Crystal record: La5Ag (P4/mmm)

The starting structure is a calculated one from the Alexandria database (agm003203333).

Structure relaxed by r2SCAN in our DFT code. Relaxed separately: the hybrid HSE06 (our DFT code), PBEsol (our DFT code) and the machine-learned potential PET-OMat-S.

Computing times, on virtual CPUs of a shared AMD EPYC server
Method | k-points | One run
r2SCAN (our DFT code) | 11×11×3 | 49 s on 1 CPU
r2SCAN (VASP) | 11×11×3 | not given
PBEsol (our DFT code) | 11×11×3 | 28 s on 1 CPU
MS-B86bl (VASP) | 11×11×3 | not given
r2SCAN+rVV10 (our DFT code) | 11×11×3 | 29 s on 1 CPU
HSE06 (our DFT code) | 9×9×3 | 38 s on 6 CPUs
HSE12s (our DFT code) | 9×9×3 | 50 s on 6 CPUs
PET-OMat-S | n/a | under 1 s on 1 CPU
One run is the wall time to compute the 6-atom cell from scratch, at fixed geometry with those k-points, plus any analysis of its bands, orbitals and charges, which differs between methods.

HSE06 tends to make a metal's bands too wide and its moments too large, so a GGA is often nearer to measurement. The density of states is a broadened average over interpolated bands, and can be 20% or more from the value at the Fermi level itself.

The crystal is tetragonal, P4/mmm (No. 123), with a = 3.816 Å, c = 13.800 Å. Its sites are Ag 1d (1/2, 1/2, 1/2); La 1a (0, 0, 0), 2g (0, 0, 0.3638), 2h (1/2, 1/2, 0.1849).

At 0 K, r2SCAN finds no imaginary vibration at the zone centre.

Formation energy (eV/atom): r2SCAN gives −0.079, HSE06 gives −0.074, PBEsol gives −0.075, PET-OMat-S gives −0.086
Volume per atom (Å³): r2SCAN gives 33.49, HSE06 gives 35.13, PBEsol gives 31.01, PET-OMat-S gives 33.84
Bulk modulus (GPa): HSE06 gives 26, PBEsol gives 32, PET-OMat-S gives 27
Density of states at E_F (states/eV per atom): r2SCAN gives 1.39, HSE06 gives 1.36, PBEsol gives 1.35
Shear modulus (GPa): HSE06 gives 13, PBEsol gives 19, PET-OMat-S gives 15
Debye temperature from elasticity (K): HSE06 gives 147, PBEsol gives 172, PET-OMat-S gives 156
Highest phonon at Γ (cm⁻¹): r2SCAN gives 96, HSE06 gives 91, PBEsol gives 107, PET-OMat-S gives 90

It has no band gap in r2SCAN, and the states at the Fermi level are mainly La d. It has none in HSE06 or HSE12s either.